Relaxed structures: Sb2Te3

The amount of P in a sheet of Sb2Te3 was varied, by putting it in place of one Te atom (3-fold site) in cells of 45, 20 and 10 atoms. In each cell the atoms and the in-plane lattice relaxed.

P substituting for Te (3-fold site) in a sheet of Sb2Te3, 3.7% P, relaxed in PBE:
45
Lattice="12.8554 0 0 -6.4277 11.1331 0 0 0 20.361" pbc="T T F"
Te 2.143 6.183 6.443
Te -0.001 9.897 6.443
Te 4.287 9.897 6.443
Te -0.003 2.476 6.469
Te 4.288 2.476 6.469
Te 8.57 2.485 6.456
Te -2.152 6.18 6.456
Te 6.437 6.18 6.456
Te -4.285 9.892 6.469
Sb 2.143 8.659 8.13
Sb 2.143 1.237 8.203
Sb 6.451 1.253 8.164
Sb 10.689 1.253 8.164
Sb -0.026 4.961 8.164
Sb 4.311 4.961 8.164
Sb -2.145 8.631 8.164
Sb 6.43 8.631 8.164
Sb 8.57 4.948 8.299
Te -2.135 3.707 10.172
Te 2.143 3.727 10.172
Te 6.42 3.707 10.172
Te -4.285 7.431 10.172
Te 0.009 7.427 10.17
Te 4.276 7.427 10.17
Te -2.129 11.125 10.172
Te 2.143 11.123 10.17
Te 6.414 11.125 10.172
Sb 8.57 2.462 12.163
Sb -2.132 6.191 12.163
Sb 2.143 6.172 12.206
Sb 6.417 6.191 12.163
Sb -0.011 9.903 12.206
Sb 4.297 9.903 12.206
Sb 0.195 2.362 12.291
Sb 4.091 2.362 12.291
Sb -4.285 10.121 12.291
P 2.143 1.237 13.68
Te 6.396 1.221 13.903
Te 10.744 1.221 13.903
Te 0.03 4.929 13.903
Te 4.255 4.929 13.903
Te 8.57 4.948 13.865
Te -2.144 8.694 13.903
Te 2.143 8.659 13.912
Te 6.429 8.694 13.903

P substituting for Te (3-fold site) in a sheet of Sb2Te3, 8.33% P, spin-polarized, relaxed in PBE:
20
Lattice="8.4983 0 0 -4.2492 7.3597 0 0 0 20.361" pbc="T T F"
Te -0.019 2.464 6.422
Te 4.268 2.464 6.422
Te -2.125 6.111 6.422
Te 2.125 6.133 6.447
Sb 2.125 1.227 8.095
Sb 6.374 1.26 8.201
Sb -0.029 4.89 8.201
Sb 4.278 4.89 8.201
Te -2.125 3.68 10.122
Te 0.013 0.007 10.169
Te 4.236 0.007 10.169
Te 2.125 3.665 10.169
Sb 2.125 6.133 12.177
Sb 0.147 2.368 12.306
Sb 4.102 2.368 12.306
Sb -2.125 6.303 12.306
P 2.125 1.227 13.659
Te 6.374 1.18 13.938
Te 0.041 4.93 13.938
Te 4.209 4.93 13.938

P substituting for Te (3-fold site) in a sheet of Sb2Te3, 16.7% P, relaxed in PBE:
10
Lattice="0 7.2384 0 -4.1834 0 0 0 0 20.361" pbc="T T F"
Te 0 2.449 6.36
Te -2.092 6.005 6.381
Sb -2.092 1.233 8.11
Sb 0 4.81 8.207
Te -2.092 3.6 10.107
Te 0 0.025 10.151
Sb -2.092 6.174 12.327
Sb 0 2.256 12.428
P -2.092 1.158 13.719
Te 0 4.862 14.016
